Computed properties of Co3RuAl2 (Cm)

This crystal was modelled from Co3NiAl2 (Cm; itself made from Al by substitution) by replacing Ni by Ru.

PBEsol: plane-wave DFT, gave the structure
PET-OMat-S: machine-learned potential, relaxed for itself

Computing times, on virtual CPUs of a shared AMD EPYC server
Method | k-points | One run
PBEsol | 15×8×15 | 2.7 min on 2 CPUs
HISS | 12×7×12 | 2 min on 16 CPUs
PET-OMat-S | n/a | under 1 s on 1 CPU
One run is the wall time to compute the 6-atom cell from scratch, at fixed geometry with those k-points, plus any analysis of its bands, orbitals and charges, which differs between methods.

The density of states is a broadened average over interpolated bands, and can be 20% or more from the value at the Fermi level itself. The spins were started parallel, and another order may lie lower.

Formation energy (eV/atom): PBEsol gives −0.192, PET-OMat-S gives −0.197
Spin moment per atom (μB): PBEsol gives 0.22
Volume per atom (Å³): PBEsol gives 11.72, PET-OMat-S gives 12.16
Bulk modulus (GPa): PET-OMat-S gives 165
Density of states at E_F (states/eV per atom): PBEsol gives 1.20

It has no band gap in PBEsol, and the states at the Fermi level are mainly Co d. r2SCAN in a DFT program has no result, as it relaxes the crystal to another structure. The hybrid HSE06 in a DFT program has no result, as it relaxes the crystal to another structure.

At 0 K, PET-OMat-S finds no imaginary vibration at the zone centre.

Monoclinic, Cm (No. 8), with a = 10.577 Å, b = 2.648 Å, c = 5.131 Å, β = 101.9°
Al 2a (0.6835, 0, 0.850), 2a (0.9908, 0, 0.485)
Co 2a (0.3308, 0, 0.657), 2a (0.6679, 0, 0.343), 2a (0.3308, 0, 0.173)
Ru 2a (0.9961, 0, 0.991)